Cubic Li23Gd6C from first principles

The starting structure is that of Mg23Pr6C (Fm-3m), with Pr replaced by Gd, and Mg replaced by Li.

Method
VASP relaxed the atoms and the lattice in PBE+U, with PBE PAW potentials (Li_sv, C, Gd), a 520 eV cutoff, Gaussian smearing of 0.1 eV, U = 6 eV on Gd f and 3×3×3 k-points along the computed cell's own vectors. The spins are collinear and spin–orbit coupling is left out, so no moment has an orbital part. An atom's moment is the part within a sphere round it, so the atoms' moments needn't add up to the cell's. In a test, a search of spin orders like the one below ended with antiparallel spins for three in four known antiferromagnets, and with parallel ones for seven in eight ferromagnets.

Computing times, on virtual CPUs of a shared Intel Xeon server
Method | k-points | Work | Runs | Total CPU time
PBE+U (VASP) | 3×3×3 | 1 cell of 30 atoms, relaxed | 4 | 9.3 h
A total includes any relaxation, mostly from another method's geometry, and further runs for band edges, spin states, other properties or references, whose cells and meshes can differ.

The PBE+U formation energy is against the pure elements, each relaxed by the same method, and has no fitted corrections. In a test on known compounds, such values lay typically 0.05 eV per atom from measured enthalpies, and over 0.18 in one case of ten. It doesn't show whether the crystal is stable against other compounds.

Structure
The crystal is cubic, Fm-3m (No. 225), with a = 13.922 Å. These and the sites are of the conventional cell, and the computed one has 30 atoms.

Element | Site | Position | Spin moment in PBE+U (μB)
Li | 32f | 0.1739, 0.1739, 0.1739 | 0.01
Li | 32f | 0.1188, 0.1188, 0.3812 | 0.00
Li | 24d | 0, 1/4, 1/4 | 0.00
Li | 4b | 0, 0, 1/2 | 0.00
C | 4a | 0, 0, 0 | −0.14
Gd | 24e | 0, 0, 0.1784 | 7.12

Results
Net spin moment of the 30-atom cell: PBE+U gives 47.55 μB
Formation energy: PBE+U gives 0.016 eV/atom
Volume: PBE+U gives 22.49 Å³ per atom

In PBE+U the state given has parallel spins, and no gap or one of under 0.1 eV. Its spins started with sizes of 7 μB on Gd. The crystal was first relaxed from a start with parallel spins, and two other patterns of signs were then tried at that geometry. The first state is the one given. The nearest other had antiparallel spins that don't cancel, with a net moment of 32.57 μB for this cell, and lay 27 meV per atom of Gd above it. An order that wasn't tried may lie lower. The relaxation kept the symmetry of the atoms and their starting spins. Any distortions of under 0.02 Å were then averaged out.